Relaxed structures: YSc2InN4

In YSc2InN4, every Sc atom was replaced by Al or Ga. Each began in the structure of YSc2InN4, and the atoms and the lattice relaxed within its symmetry.

YGa2InN4 (I-4m2), held on the lattice of YSc2InN4, relaxed in PBEsol:
{"group": "I-4m2", "cell": {"a": 4.626, "c": 9.233}, "sites": [["Ga", "2b", 0, 0, 0.5], ["Ga", "2d", 0, 0.5, 0.75], ["In", "2c", 0, 0.5, 0.25], ["N", "4e", 0, 0, 0.2711], ["N", "4f", 0, 0.5, 0.5207], ["Y", "2a", 0, 0, 0]]}
